Crystal record: Al4GaAs3Sb2 (R3m)

Al4GaAs3Sb2 was modelled from Ga5As3Sb2 (R3m; itself made from GaAs by substitution) by replacing 80% of the Ga by Al in an ordered pattern.

We optimised the atoms and lattice with plane-wave PBE, keeping the symmetry. For comparison we relaxed it with the machine-learned potential MACE-MPA-0.

Computing times, on virtual CPUs of a shared Intel Xeon (Granite Rapids) server
Method | k-points | One run
PBE | 8×8×8 | 4.4 min on 1 CPU
MACE-MPA-0 | n/a | under 1 s on 1 CPU
One run is the wall time to compute the 10-atom cell from scratch, at fixed geometry with those k-points, plus any analysis of its bands, orbitals and charges, which differs between methods.

The crystal is trigonal (R3m). Its primitive cell in extended XYZ format, in Å:
10
Lattice="2.0975 1.211 17.1622 -2.0975 1.211 17.1622 0 -2.4219 17.1622" pbc="T T T"
Al 0 0 0.088
Al 0 0 30.721
Al 0 0 41.355
Al 0 0 20.499
Ga 0 0 10.291
As 0 0 28.241
As 0 0 7.791
As 0 0 18.013
Sb 0 0 48.891
Sb 0 0 38.67

Ga has 4 As at 2.50 to 2.55 Å.

Property | Method and value
Band gap (eV) | PBE gives 0.05
Formation energy (eV/atom) | PBE gives −0.299, MACE-MPA-0 gives −0.299
Volume per atom (Å³) | PBE gives 26.15, MACE-MPA-0 gives 25.84
Bulk modulus (GPa) | MACE-MPA-0 gives 61

The PBE gap is so narrow that the bands may be crossed or inverted.

At 0 K, MACE-MPA-0 finds no imaginary vibration at the zone centre. Its PBE energy of mixing from Ga5As3Sb2 and Al5As3Sb2 in the R3m structure is +11 meV/atom.